Relaxed structures: Co2NiRu5

In Co2NiRu5, every Co atom was replaced by Fe, Pd or Pt. Each began in the structure of Co2NiRu5, and the atoms and the lattice relaxed within its symmetry.

Co2NiRu5 (I4/mmm), spin-polarized, relaxed in r2SCAN+rVV10:
{"group": "I4/mmm", "cell": {"a": 3.701, "c": 14.49}, "sites": [["Co", "4e", 0, 0, 0.2527], ["Ni", "2b", 0, 0, 0.5], ["Ru", "2a", 0, 0, 0], ["Ru", "8g", 0, 0.5, 0.1286]]}

Fe2NiRu5 (I4/mmm), relaxed in PBEsol:
{"group": "I4/mmm", "cell": {"a": 3.656, "c": 14.599}, "sites": [["Fe", "4e", 0, 0, 0.2526], ["Ni", "2b", 0, 0, 0.5], ["Ru", "2a", 0, 0, 0], ["Ru", "8g", 0, 0.5, 0.1296]]}

Fe2NiRu5 (I4/mmm), relaxed in r2SCAN+rVV10:
{"group": "I4/mmm", "cell": {"a": 3.66, "c": 14.615}, "sites": [["Fe", "4e", 0, 0, 0.2527], ["Ni", "2b", 0, 0, 0.5], ["Ru", "2a", 0, 0, 0], ["Ru", "8g", 0, 0.5, 0.1298]]}

Pd2NiRu5 (I4/mmm), relaxed in PBEsol:
{"group": "I4/mmm", "cell": {"a": 3.733, "c": 15.275}, "sites": [["Ni", "2b", 0, 0, 0.5], ["Pd", "4e", 0, 0, 0.2539], ["Ru", "2a", 0, 0, 0], ["Ru", "8g", 0, 0.5, 0.1192]]}

Pd2NiRu5 (I4/mmm), relaxed in r2SCAN+rVV10:
{"group": "I4/mmm", "cell": {"a": 3.736, "c": 15.337}, "sites": [["Ni", "2b", 0, 0, 0.5], ["Pd", "4e", 0, 0, 0.2544], ["Ru", "2a", 0, 0, 0], ["Ru", "8g", 0, 0.5, 0.1189]]}

Pt2NiRu5 (I4/mmm), relaxed in PBEsol:
{"group": "I4/mmm", "cell": {"a": 3.756, "c": 15.231}, "sites": [["Ni", "2b", 0, 0, 0.5], ["Pt", "4e", 0, 0, 0.2541], ["Ru", "2a", 0, 0, 0], ["Ru", "8g", 0, 0.5, 0.1191]]}

Pt2NiRu5 (I4/mmm), relaxed in r2SCAN+rVV10:
{"group": "I4/mmm", "cell": {"a": 3.759, "c": 15.286}, "sites": [["Ni", "2b", 0, 0, 0.5], ["Pt", "4e", 0, 0, 0.2545], ["Ru", "2a", 0, 0, 0], ["Ru", "8g", 0, 0.5, 0.1188]]}

Pt2NiRu5 (I4/mmm), held on the lattice of Co2NiRu5, relaxed in r2SCAN:
{"group": "I4/mmm", "cell": {"a": 3.713, "c": 14.53}, "sites": [["Ni", "2b", 0, 0, 0.5], ["Pt", "4e", 0, 0, 0.253], ["Ru", "2a", 0, 0, 0], ["Ru", "8g", 0, 0.5, 0.1187]]}

Pt2NiRu5 (I4/mmm), held on the lattice of Co2NiRu5, relaxed in PBEsol:
{"group": "I4/mmm", "cell": {"a": 3.656, "c": 14.63}, "sites": [["Ni", "2b", 0, 0, 0.5], ["Pt", "4e", 0, 0, 0.253], ["Ru", "2a", 0, 0, 0], ["Ru", "8g", 0, 0.5, 0.1191]]}

Pt2NiRu5 (I4/mmm), held on the lattice of Co2NiRu5, relaxed in r2SCAN+rVV10:
{"group": "I4/mmm", "cell": {"a": 3.702, "c": 14.489}, "sites": [["Ni", "2b", 0, 0, 0.5], ["Pt", "4e", 0, 0, 0.2529], ["Ru", "2a", 0, 0, 0], ["Ru", "8g", 0, 0.5, 0.1187]]}
